Relaxed structures: Ti3Al

In Ti3Al, one Ti atom in 18 was replaced by Ge, Sr or Rh. All runs used one cell of 24 atoms, in which the atoms and the lattice relaxed.

Ti3Al (P63/mmc), relaxed in PBEsol:
{"group": "P6_3/mmc", "cell": {"a": 5.689, "c": 4.605}, "sites": [["Al", "2c", "1/3", "2/3", 0.25], ["Ti", "6h", 0.1696, 0.3393, 0.75]]}

Ge substituting for Ti in Ti3Al (P63/mmc), 1 in 18, relaxed in PBEsol:
24
Lattice="5.7666 0 4.5859 -2.8849 4.8536 4.588 -2.8849 -4.8536 4.588" pbc="T T T"
Ti -1.49 -0.898 3.458
Ti 1.463 -0.858 3.458
Ti -0.042 1.618 3.46
Ti -1.409 -3.921 5.742
Al -2.946 -1.637 5.734
Al 2.943 -1.637 5.735
Ge -0.001 -1.549 5.734
Ti -1.434 0.824 5.735
Ti 1.431 0.824 5.733
Al -0.001 3.287 5.734
Ti 4.278 0.818 5.753
Ti -2.855 3.259 5.757
Ti 2.882 -3.321 8.027
Ti -1.465 -0.858 8.01
Ti 1.487 -0.898 8.01
Ti -4.271 -0.821 8.033
Al -2.87 1.605 7.98
Ti 0.039 1.618 8.008
Al 2.882 1.605 8.027
Ti 1.384 4.033 8.023
Al -0.018 -3.248 8.076
Ti -0.032 -1.594 10.3
Ti 1.486 0.818 10.301
Ti -1.479 0.932 10.314

Ge substituting for Ti in Ti3Al (P63/mmc), 1 in 18, relaxed in HISS:
24
Lattice="5.8025 0 4.5793 -2.9094 4.8557 4.5897 -2.9094 -4.8557 4.5897" pbc="T T T"
Ti -1.506 -0.928 3.455
Ti 1.476 -0.881 3.466
Ti -0.041 1.619 3.486
Ti -1.42 -3.881 5.735
Al -2.989 -1.64 5.736
Al 2.976 -1.64 5.73
Ge -0.007 -1.512 5.733
Ti -1.495 0.83 5.741
Ti 1.481 0.83 5.724
Al -0.007 3.308 5.733
Ti 4.297 0.839 5.762
Ti -2.869 3.237 5.756
Ti 2.894 -3.314 8.022
Ti -1.49 -0.881 8
Ti 1.492 -0.928 8.011
Ti -4.298 -0.834 8.041
Al -2.906 1.597 7.98
Ti 0.028 1.619 7.98
Al 2.894 1.6 8.022
Ti 1.375 4.022 8.015
Al -0.018 -3.259 8.076
Ti -0.054 -1.618 10.299
Ti 1.492 0.839 10.283
Ti -1.503 0.975 10.32

Ge substituting for Ti in Ti3Al (P63/mmc), 1 in 18, relaxed in HSE06:
24
Lattice="5.823 0 4.5911 -2.9177 4.87 4.599 -2.9177 -4.87 4.599" pbc="T T T"
Ti -1.513 -0.922 3.456
Ti 1.486 -0.874 3.464
Ti -0.044 1.621 3.484
Ti -1.425 -3.911 5.748
Al -2.992 -1.647 5.747
Al 2.982 -1.647 5.743
Ge -0.005 -1.533 5.745
Ti -1.489 0.824 5.749
Ti 1.479 0.824 5.742
Al -0.005 3.308 5.745
Ti 4.316 0.841 5.768
Ti -2.873 3.261 5.768
Ti 2.906 -3.327 8.041
Ti -1.497 -0.874 8.027
Ti 1.503 -0.922 8.034
Al -2.908 1.61 7.997
Ti 0.034 1.621 8.007
Al 2.906 1.611 8.041
Ti 1.378 4.038 8.039
Al -0.02 -3.26 8.093
Ti -4.306 -0.832 8.051
Ti -0.055 -1.609 10.322
Ti 1.496 0.841 10.314
Ti -1.503 0.959 10.342

Sr substituting for Ti in Ti3Al (P63/mmc), 1 in 18, spin-polarized, relaxed in PBEsol:
24
Lattice="5.7473 0 4.6759 -2.8732 4.997 4.6754 -2.8732 -4.997 4.6754" pbc="T T T"
Ti -1.521 -0.789 3.423
Ti 1.528 -0.799 3.424
Ti 0.028 1.69 3.509
Ti -1.444 -4.243 5.83
Sr 0 -1.69 5.844
Al 2.98 -1.688 5.822
Ti -1.49 0.922 5.813
Al 0 3.314 5.845
Al -2.979 -1.688 5.867
Ti 4.299 0.837 5.863
Ti 1.49 0.922 5.876
Ti -2.855 3.304 5.869
Al -2.89 1.611 8.082
Ti 2.874 -3.286 8.182
Ti -4.307 -0.863 8.2
Ti -0.027 1.69 8.18
Al 2.874 1.699 8.182
Ti 1.435 4.134 8.164
Al 0.018 -3.386 8.282
Ti -1.528 -0.799 8.265
Ti 1.522 -0.789 8.266
Ti -0.018 -1.693 10.496
Ti -1.428 0.754 10.534
Ti 1.449 0.837 10.502

Rh substituting for Ti in Ti3Al (P63/mmc), 1 in 18, relaxed in PBEsol:
24
Lattice="5.6441 0 4.5936 -2.8116 4.9342 4.5807 -2.8116 -4.9342 4.5807" pbc="T T T"
Ti -1.405 -0.854 3.449
Ti -0.025 1.705 3.438
Ti 1.381 -0.832 3.478
Ti -1.395 -4.067 5.727
Rh 0.009 -1.751 5.731
Al -2.779 -1.661 5.714
Al 2.796 -1.661 5.748
Ti -1.37 0.845 5.721
Ti 1.388 0.845 5.741
Ti 4.187 0.823 5.734
Ti -2.807 3.25 5.737
Al 0.009 3.333 5.731
Al -0.005 -3.292 8.024
Ti 2.831 -3.297 8.028
Ti 1.422 -0.854 8.013
Ti -4.161 -0.811 8.019
Ti -1.364 -0.832 7.984
Al -2.789 1.643 8.019
Al 2.831 1.635 8.028
Ti 0.043 1.705 8.025
Ti 1.367 4.123 8.025
Ti 0.013 -1.685 10.306
Ti 1.475 0.823 10.322
Ti -1.399 0.867 10.316

Rh substituting for Ti in Ti3Al (P63/mmc), 1 in 18, relaxed in HSE06:
24
Lattice="5.6904 0 4.6126 -2.8166 4.984 4.5776 -2.8166 -4.984 4.5776" pbc="T T T"
Ti -1.405 -0.856 3.425
Ti -0.027 1.743 3.44
Ti 1.393 -0.864 3.516
Rh 0.024 -1.81 5.737
Al -2.783 -1.683 5.702
Ti -1.349 0.86 5.73
Ti 1.396 0.86 5.743
Ti -2.793 3.269 5.744
Al 0.024 3.365 5.737
Ti -1.4 -4.108 5.752
Al 2.831 -1.683 5.771
Ti 4.23 0.852 5.754
Al 0.02 -3.326 8.032
Ti 2.869 -3.322 8.043
Ti -1.346 -0.864 7.957
Ti 1.452 -0.856 8.048
Ti -4.154 -0.811 8.031
Al 2.869 1.647 8.043
Al -2.789 1.658 8.019
Ti 0.075 1.743 8.033
Ti 1.385 4.173 8.02
Ti 0.024 -1.715 10.307
Ti -1.369 0.876 10.299
Ti 1.508 0.852 10.332
